Relaxed structures: TiReFeCo

In TiReFeCo, every Co atom was replaced by Ni, Rh or Ir. Each began in the structure of TiReFeCo, and the atoms and the lattice relaxed within its symmetry.

TiReFeIr (P4mm), held on the lattice of TiReFeCo, spin-polarized, relaxed in LDA (VASP):
{"group": "P4mm", "cell": {"a": 2.944, "c": 5.651}, "sites": [["Fe", "1a", 0, 0, 0.0232], ["Ir", "1b", 0.5, 0.5, 0.7621], ["Re", "1a", 0, 0, 0.4954], ["Ti", "1b", 0.5, 0.5, 0.2193]]}
